Relaxed structures: NbWB2

Films of NbWB2 with (010) faces were cut to different thicknesses. Each has the bulk's composition, and bare surfaces. Indices refer to the conventional cell of the ordered crystal (Amm2). The in-plane lattice was held at the bulk's, and all atoms relaxed.

NbWB2 (Amm2), relaxed in LDA (VASP):
{"group": "Amm2", "cell": {"a": 3.095, "b": 3.2, "c": 8.521}, "sites": [["B", "2a", 0, 0, 0.4419], ["B", "2b", 0.5, 0, 0.5607], ["Nb", "2b", 0.5, 0, 0.8534], ["W", "2a", 0, 0, 0.144]]}

The (010) surface of NbWB2 (Amm2), 4.8 Å film, relaxed in LDA (VASP):
12
Lattice="8.5213 0 0 0 3.0953 0 0 0 16.2003" pbc="T T F"
Nb 5.438 1.548 6.548
B 0.384 0 6.596
B 8.052 1.548 6.623
W 3.092 0 6.681
B 4.858 0 8.1
W 7.254 0 8.1
Nb 1.288 1.548 8.1
B 3.795 1.548 8.1
W 3.092 0 9.519
B 0.384 0 9.605
B 8.052 1.548 9.577
Nb 5.438 1.548 9.653

The (010) surface of NbWB2 (Amm2), 6.4 Å film, relaxed in LDA (VASP):
16
Lattice="8.5213 0 0 0 3.0953 0 0 0 17.8005" pbc="T T F"
B 0.23 0 6.485
Nb 5.481 1.548 6.614
B 7.952 1.548 6.561
W 3.185 0 6.706
Nb 1.284 1.548 7.915
W 7.279 0 8.139
B 4.861 0 8.198
B 3.814 1.548 8.172
B 0.6 0 9.603
B 8.074 1.548 9.629
W 3.018 0 9.662
Nb 5.545 1.548 9.885
W 7.445 0 11.095
Nb 1.221 1.548 11.186
B 3.691 1.548 11.24
B 4.49 0 11.315

The (010) surface of NbWB2 (Amm2), 8.0 Å film, relaxed in LDA (VASP):
20
Lattice="8.5213 0 0 0 3.0953 0 0 0 19.4007" pbc="T T F"
B 0.315 0 6.52
Nb 5.494 1.548 6.549
B 7.992 1.548 6.573
W 3.082 0 6.676
Nb 1.276 1.548 8.024
B 4.805 0 8.089
B 3.768 1.548 8.107
W 7.288 0 8.15
B 0.541 0 9.7
W 3.062 0 9.7
Nb 5.519 1.548 9.7
B 8.051 1.548 9.7
B 4.805 0 11.312
W 7.288 0 11.25
B 3.768 1.548 11.294
Nb 1.276 1.548 11.377
W 3.082 0 12.725
B 7.992 1.548 12.828
B 0.315 0 12.881
Nb 5.494 1.548 12.851

The (010) surface of NbWB2 (Amm2), 9.6 Å film, relaxed in LDA (VASP):
24
Lattice="8.5213 0 0 0 3.0953 0 0 0 21.0009" pbc="T T F"
B 0.319 0 6.522
Nb 5.471 1.548 6.564
B 7.996 1.548 6.573
W 3.102 0 6.688
Nb 1.274 1.548 8.008
B 4.811 0 8.114
W 7.269 0 8.122
B 3.769 1.548 8.128
B 0.511 0 9.657
W 3.065 0 9.72
Nb 5.519 1.548 9.734
B 8.019 1.548 9.68
B 4.772 0 11.344
W 7.326 0 11.281
Nb 1.258 1.548 11.267
B 3.759 1.548 11.321
B 0.551 0 12.887
W 3.008 0 12.879
B 8.03 1.548 12.873
Nb 5.535 1.548 12.993
W 7.363 0 14.313
Nb 1.211 1.548 14.437
B 3.736 1.548 14.428
B 4.58 0 14.478
